Relaxed structures: AgGaO2

In AgGaO2, every Ga atom was replaced by Al, Sc or In. Each began in the structure of AgGaO2, and the atoms and the lattice relaxed within its symmetry.

AgGaO2 (R3m), unstable to distortion according to a learned potential, relaxed in PBE (VASP):
{"group": "R3m", "cell": {"a": 3.01, "c": 18.573}, "sites": [["Ag", "3a", 0, 0, 0.1601], ["Ga", "3a", 0, 0, 0.9979], ["O", "3a", 0, 0, 0.2776], ["O", "3a", 0, 0, 0.7233]]}

AgAlO2 (R3m), unstable to distortion according to a learned potential, relaxed in PBE (VASP):
{"group": "R3m", "cell": {"a": 2.894, "c": 18.358}, "sites": [["Ag", "3a", 0, 0, 0.8389], ["Al", "3a", 0, 0, 0.002], ["O", "3a", 0, 0, 0.2801], ["O", "3a", 0, 0, 0.72]]}

AgScO2 (R3m), unstable to distortion according to a learned potential, relaxed in PBE (VASP):
{"group": "R3m", "cell": {"a": 3.191, "c": 18.456}, "sites": [["Ag", "3a", 0, 0, 0.841], ["O", "3a", 0, 0, 0.2741], ["O", "3a", 0, 0, 0.7237], ["Sc", "3a", 0, 0, 0.0021]]}

AgInO2 (R3m), unstable to distortion according to a learned potential, relaxed in PBE (VASP):
{"group": "R3m", "cell": {"a": 3.288, "c": 18.83}, "sites": [["Ag", "3a", 0, 0, 0.1583], ["In", "3a", 0, 0, 0.9979], ["O", "3a", 0, 0, 0.274], ["O", "3a", 0, 0, 0.7288]]}

AgScO2 (R3m), held on the lattice of AgGaO2, relaxed in PBE (VASP):
{"group": "R3m", "cell": {"a": 3.01, "c": 18.573}, "sites": [["Ag", "3a", 0, 0, 0.159], ["O", "3a", 0, 0, 0.2736], ["O", "3a", 0, 0, 0.7281], ["Sc", "3a", 0, 0, 0.9983]]}
